CoTlSi (P21/m)

This crystal was modelled from CoAlSi (P21/m) by replacing Al by Tl.

Method
We optimised the atoms and lattice with plane-wave PBEsol in our DFT code, keeping the symmetry. For comparison we relaxed it with the hybrid HSE06 (our DFT code) and the machine-learned potential MACE-MPA-0.

Computing times, on virtual CPUs of a shared AMD EPYC server
Method | k-points | One run
PBEsol (our DFT code) | 9×10×9 | 58 s on 1 CPU
mBEEF (VASP) | 9×10×9 | not given
HSE06 (our DFT code) | 7×8×7 | 73 s on 4 CPUs
MACE-MPA-0 | n/a | under 1 s on 1 CPU
PBEsol+DMFT (w2dynamics) | 8×8×6 | not given
One run is the wall time to compute the 6-atom cell from scratch, at fixed geometry with those k-points, plus any analysis of its bands, orbitals and charges, which differs between methods. DMFT's k-points and times are for primitive cells, which can have fewer atoms, and one run covers its bands and all the iterations of its loop.

The properties listed below are for a state with no moment on Co. HSE06 tends to make a metal's bands too wide and its moments too large, so a GGA is often nearer to measurement. The density of states is a broadened average over interpolated bands, and can be 20% or more from the value at the Fermi level itself.

Properties
Formation energy (eV/atom): PBEsol gives −0.061, HSE06 gives 0.217, MACE-MPA-0 gives 0.005
Volume per atom (Å³): PBEsol gives 16.22, HSE06 gives 16.36, MACE-MPA-0 gives 17.36
Bulk modulus (GPa): PBEsol gives 100, MACE-MPA-0 gives 58
Density of states at E_F (states/eV per atom): PBEsol gives 0.57, HSE06 gives 0.42
Shear modulus (GPa): PBEsol gives 34, MACE-MPA-0 gives 20
Debye temperature from elasticity (K): PBEsol gives 245, MACE-MPA-0 gives 189

It has no band gap in PBEsol. It has none in HSE06 either. r2SCAN in our DFT code has no result, as its relaxation didn't settle in 14 steps. Dynamical mean-field theory (PBEsol+DMFT in w2dynamics; U = 7.3 eV and J = 0.88 eV on Co d) describes the paramagnet at 600 K. Such results depend on U and J. The paramagnet is a Fermi liquid. It has a mass enhancement of 1.2 and no large unscreened d moment.

Stability
At 0 K, PBEsol finds no imaginary vibration at the zone centre, though MACE-MPA-0 finds a vibration that is very soft or unstable.

Structure
The crystal is monoclinic (P21/m). Its primitive cell in JSON:
{"lattice_angstrom": [[4.5792, 0.0, 0.0412], [0.0, 4.0501, 0.0], [-1.5384, 0.0, 5.2326]], "species": ["Tl", "Tl", "Si", "Si", "Co", "Co"], "fractional": [[0.2177, 0.75, 0.9282], [0.7823, 0.25, 0.0718], [0.6473, 0.75, 0.4694], [0.3527, 0.25, 0.5306], [0.1327, 0.75, 0.411], [0.8673, 0.25, 0.589]]}